Relaxed structures: NbPt2Al5

In NbPt2Al5, a fraction x of the Nb atoms was replaced by Ta. Every composition used one cell of 16 atoms with 2 of these sites, and the atoms and the lattice relaxed.

NbPt2Al5 (Fmmm), relaxed in r2SCAN (our DFT code):
{"group": "Fmmm", "cell": {"a": 5.759, "b": 5.762, "c": 14.751}, "sites": [["Al", "4b", 0, 0, 0.5], ["Al", "16j", 0.25, 0.25, 0.1355], ["Nb", "4a", 0, 0, 0], ["Pt", "8i", 0, 0, 0.2347]]}

NbPt2Al5 (Fmmm), relaxed in PBEsol (our DFT code):
{"group": "Fmmm", "cell": {"a": 5.743, "b": 5.744, "c": 14.727}, "sites": [["Al", "4b", 0, 0, 0.5], ["Al", "16j", 0.25, 0.25, 0.1352], ["Nb", "4a", 0, 0, 0], ["Pt", "8i", 0, 0, 0.2359]]}

NbPt2Al5 (Fmmm), relaxed in r2SCAN+rVV10+SOC (our DFT code):
{"group": "Fmmm", "cell": {"a": 5.738, "b": 5.74, "c": 14.73}, "sites": [["Al", "4b", 0, 0, 0.5], ["Al", "16j", 0.25, 0.25, 0.1354], ["Nb", "4a", 0, 0, 0], ["Pt", "8i", 0, 0, 0.2355]]}

NbPt2Al5 (Fmmm), relaxed in MS0 (VASP):
{"group": "Fmmm", "cell": {"a": 5.768, "b": 5.772, "c": 14.609}, "sites": [["Al", "4b", 0, 0, 0.5], ["Al", "16j", 0.25, 0.25, 0.1373], ["Nb", "4a", 0, 0, 0], ["Pt", "8i", 0, 0, 0.238]]}

NbPt2Al5 (Fmmm), relaxed in HSE06 (our DFT code):
{"group": "Fmmm", "cell": {"a": 5.759, "b": 5.767, "c": 14.727}, "sites": [["Al", "4b", 0, 0, 0.5], ["Al", "16j", 0.25, 0.25, 0.1357], ["Nb", "4a", 0, 0, 0], ["Pt", "8i", 0, 0, 0.2336]]}

TaNbPt4Al10 (Cmmm), relaxed in PBEsol (our DFT code):
{"group": "Cmmm", "cell": {"a": 5.725, "b": 14.762, "c": 5.729}, "sites": [["Al", "2b", 0, 0.5, 0], ["Al", "2d", 0, 0, 0.5], ["Al", "16r", 0.2491, 0.1348, 0.2497], ["Nb", "2c", 0, 0.5, 0.5], ["Pt", "4i", 0, 0.2397, 0], ["Pt", "4j", 0, 0.2624, 0.5], ["Ta", "2a", 0, 0, 0]]}

TaNbPt4Al10 (Cmmm), relaxed in r2SCAN+rVV10+SOC (our DFT code):
{"group": "Cmmm", "cell": {"a": 5.721, "b": 14.75, "c": 5.725}, "sites": [["Al", "2b", 0, 0.5, 0], ["Al", "2d", 0, 0, 0.5], ["Al", "16r", 0.2489, 0.1351, 0.2497], ["Nb", "2c", 0, 0.5, 0.5], ["Pt", "4i", 0, 0.2391, 0], ["Pt", "4j", 0, 0.2631, 0.5], ["Ta", "2a", 0, 0, 0]]}

TaNbPt4Al10 (Cmmm), relaxed in MS0 (VASP):
{"group": "Cmmm", "cell": {"a": 5.73, "b": 14.708, "c": 5.735}, "sites": [["Al", "2b", 0, 0.5, 0], ["Al", "2d", 0, 0, 0.5], ["Al", "16r", 0.2481, 0.1363, 0.2495], ["Nb", "2c", 0, 0.5, 0.5], ["Pt", "4i", 0, 0.2433, 0], ["Pt", "4j", 0, 0.2602, 0.5], ["Ta", "2a", 0, 0, 0]]}

TaNbPt4Al10 (Cmmm), relaxed in HSE06 (our DFT code):
{"group": "Cmmm", "cell": {"a": 5.75, "b": 14.743, "c": 5.755}, "sites": [["Al", "2b", 0, 0.5, 0], ["Al", "2d", 0, 0, 0.5], ["Al", "16r", 0.2491, 0.1355, 0.2499], ["Nb", "2c", 0, 0.5, 0.5], ["Pt", "4i", 0, 0.2366, 0], ["Pt", "4j", 0, 0.2653, 0.5], ["Ta", "2a", 0, 0, 0]]}

TaPt2Al5 (Fmmm), relaxed in r2SCAN (our DFT code) (doubtful: a reported test of magnetic order or of stability may not show what is said of it):
{"group": "Fmmm", "cell": {"a": 5.563, "b": 5.564, "c": 15.821}, "sites": [["Al", "4b", 0, 0, 0.5], ["Al", "16j", 0.25, 0.25, 0.132], ["Pt", "8i", 0, 0, 0.2672], ["Ta", "4a", 0, 0, 0]]}

TaPt2Al5 (started in Fmmm), relaxed in PBEsol (our DFT code) (doubtful: a reported test of magnetic order or of stability may not show what is said of it):
{"group": "I4/mmm", "cell": {"a": 3.93, "c": 15.734}, "sites": [["Al", "2b", 0, 0, 0.5], ["Al", "8g", 0, 0.5, 0.1323], ["Pt", "4e", 0, 0, 0.2654], ["Ta", "2a", 0, 0, 0]]}

TaPt2Al5 (started in Fmmm), relaxed in r2SCAN+rVV10+SOC (our DFT code) (doubtful: a reported test of magnetic order or of stability may not show what is said of it):
{"group": "I4/mmm", "cell": {"a": 3.922, "c": 15.766}, "sites": [["Al", "2b", 0, 0, 0.5], ["Al", "8g", 0, 0.5, 0.1323], ["Pt", "4e", 0, 0, 0.266], ["Ta", "2a", 0, 0, 0]]}

TaPt2Al5 (started in Fmmm), relaxed in MS0 (VASP) (doubtful: a reported test of magnetic order or of stability may not show what is said of it):
{"group": "I4/mmm", "cell": {"a": 4.008, "c": 14.958}, "sites": [["Al", "2b", 0, 0, 0.5], ["Al", "8g", 0, 0.5, 0.135], ["Pt", "4e", 0, 0, 0.2484], ["Ta", "2a", 0, 0, 0]]}

TaPt2Al5 (Fmmm), relaxed in HSE06 (our DFT code) (doubtful: a reported test of magnetic order or of stability may not show what is said of it):
{"group": "Fmmm", "cell": {"a": 5.558, "b": 5.559, "c": 15.868}, "sites": [["Al", "4b", 0, 0, 0.5], ["Al", "16j", 0.25, 0.25, 0.1322], ["Pt", "8i", 0, 0, 0.2679], ["Ta", "4a", 0, 0, 0]]}
